In2B2SbAs2P (Pmm2)

In2B2SbAs2P was derived from InAlSb2 (P-4m2; itself made from AlSb by substitution) by replacing 50% of the Sb by As in an ordered pattern, then making a 1 + 1 superlattice of Sb and P (100) planes ({100} on the underlying tetragonal axes), then replacing Al by B.

PBE: plane-wave DFT (VASP), gave the structure
PET-OMat-S: machine-learned potential, relaxed for itself

Computing times, on virtual CPUs of a shared server
Method | k-points | One run
PBE (VASP) | 9×6×4 | 4.2 min on 1 CPU
PET-OMat-S | n/a | under 1 s on 1 CPU
One run is the wall time to compute the 8-atom cell from scratch, at fixed geometry with those k-points, plus any analysis of its bands, orbitals and charges, which differs between methods.

The density of states is a broadened average over interpolated bands, and can be 20% or more from the value at the Fermi level itself. The formation energy's elemental references include orthorhombic P.

The crystal is orthorhombic (Pmm2). Its primitive cell in extended XYZ format, in Å:
8
Lattice="3.8338 0 0 0 5.8711 0 0 0 7.6273" pbc="T T T"
B 0 5.779 0
B 0 0.123 3.814
In 1.917 2.91 1.743
In 1.917 2.91 5.885
As 0 1.138 1.839
As 0 1.138 5.788
P 1.917 4.769 0
Sb 1.917 4.719 3.814

Property | PBE | PET-OMat-S
Formation energy (eV/atom) | 0.254 | 0.237
Volume per atom (Å³) | 21.46 | 21.37
Bulk modulus (GPa) | n/a | 72
Density of states at E_F (states/eV per atom) | 0.11 | n/a

It has no band gap in PBE.

At 0 K, PET-OMat-S finds no imaginary vibration in a supercell of 32 atoms. In PBE it is unstable against its elements.